Relaxed structures: GeC

One point defect at a time was put into GeC: C interstitial; Li interstitial. The perfect cell has 54 atoms. Its lattice was held, and the atoms relaxed.

GeC (F-43m), relaxed in PBE (GPAW):
{"group": "F-43m", "cell": {"a": 4.616}, "sites": [["C", "4c", 0.25, 0.25, 0.25], ["Ge", "4a", 0, 0, 0]]}

A neutral C interstitial in GeC (F-43m), 54-atom cell, spin-polarized, relaxed in PBE (GPAW):
{"group": "I-4m2", "cell": {"a": 9.793, "c": 13.849}, "sites": [["C", "4e", 0, 0, 0.0491], ["C", "4e", 0, 0, 0.334], ["C", "8g", 0.167, 0.167, 0.5], ["C", "8i", 0, 0.3303, 0.9988], ["C", "8i", 0, 0.334, 0.6663], ["C", "8i", 0, 0.335, 0.335], ["C", "16j", 0.1693, 0.1709, 0.1712], ["Ge", "2c", 0, 0.5, 0.25], ["Ge", "4f", 0, 0.5, 0.5825], ["Ge", "8h", 0.1663, 0.3337, 0.75], ["Ge", "8i", 0, 0.1671, 0.583], ["Ge", "8i", 0, 0.1681, 0.252], ["Ge", "8i", 0, 0.1786, 0.902], ["Ge", "16j", 0.1664, 0.3318, 0.083]]}

A neutral Li interstitial in GeC (F-43m), 54-atom cell, spin-polarized, relaxed in PBE (GPAW):
{"group": "F-43m", "cell": {"a": 13.849}, "sites": [["C", "4d", 0.25, 0.25, 0.75], ["C", "16e", 0.0833, 0.0833, 0.4167], ["C", "16e", 0.0835, 0.0835, 0.0835], ["C", "24g", 0.0832, 0.25, 0.25], ["C", "48h", 0.084, 0.084, 0.7491], ["Ge", "4b", 0, 0, 0.5], ["Ge", "16e", 0.1668, 0.1668, 0.8332], ["Ge", "16e", 0.1671, 0.1671, 0.1671], ["Ge", "24f", 0, 0, 0.1724], ["Ge", "48h", 0.0003, 0.1666, 0.3334], ["Li", "4a", 0, 0, 0]]}
